Computed properties of VRu7 (P-6m2)

This crystal was modelled from VCo7 (P-6m2) by replacing Co by Ru.

Our DFT code relaxed the cell in r2SCAN, with our DFT code's soft PAW datasets, plane waves to 500 eV, Gaussian smearing of 0.1 eV. That geometry also served for the hybrid HSE06 (VASP). A copy was also relaxed with PBEsol (our DFT code).

Computing times, on virtual CPUs of a shared AMD EPYC server
Method | k-points | One run
r2SCAN (our DFT code) | 8×8×9 | 48 s on 1 CPU
PBEsol (our DFT code) | 8×8×9 | 40 s on 1 CPU
TASK (VASP) | 8×8×9 | not given
r2SCAN+rVV10 (our DFT code) | 8×8×9 | 38 s on 1 CPU
HSE06 (VASP) | 6×6×8 | not given
One run is the wall time to compute the 8-atom cell from scratch, at fixed geometry with those k-points, plus any analysis of its bands, orbitals and charges, which differs between methods. HSE06 (VASP) takes its exact exchange from every second k-point along each axis.

HSE06 tends to make a metal's bands too wide and its moments too large, so a GGA is often nearer to measurement. The density of states is a broadened average over interpolated bands, and can be 20% or more from the value at the Fermi level itself.

The crystal is hexagonal (P-6m2). Its primitive cell in extended XYZ format, in Å:
8
Lattice="5.3916 0 0 -2.6958 4.6692 0 0 0 4.2722" pbc="T T T"
V 0 0 0
Ru 0 3.113 2.136
Ru 1.334 2.343 0
Ru -1.334 2.343 0
Ru 0 4.653 0
Ru 4.056 0.771 2.136
Ru 1.336 0.771 2.136
Ru 2.696 3.127 2.136

Property | Method and value
Formation energy (eV/atom) | r2SCAN gives −0.079, PBEsol gives −0.071
Volume per atom (Å³) | r2SCAN gives 13.44, PBEsol gives 13.27
Bulk modulus (GPa) | r2SCAN gives 320, PBEsol gives 329
Density of states at E_F (states/eV per atom) | r2SCAN gives 0.98, HSE06 gives 0.69, PBEsol gives 0.99

It has no band gap in r2SCAN, and the states at the Fermi level are mainly Ru d. It has none in HSE06 either. The hybrid HSE06 in our DFT code has no result, as its electronic state failed the program's own checks. The hybrid HISS in our DFT code has no result, as its electronic state failed the program's own checks.

At 0 K, PBEsol finds no imaginary vibration at the zone centre, though the machine-learned potential SevenNet-l3i5 finds it unstable, with imaginary vibration at the zone centre (down to 47i cm⁻¹).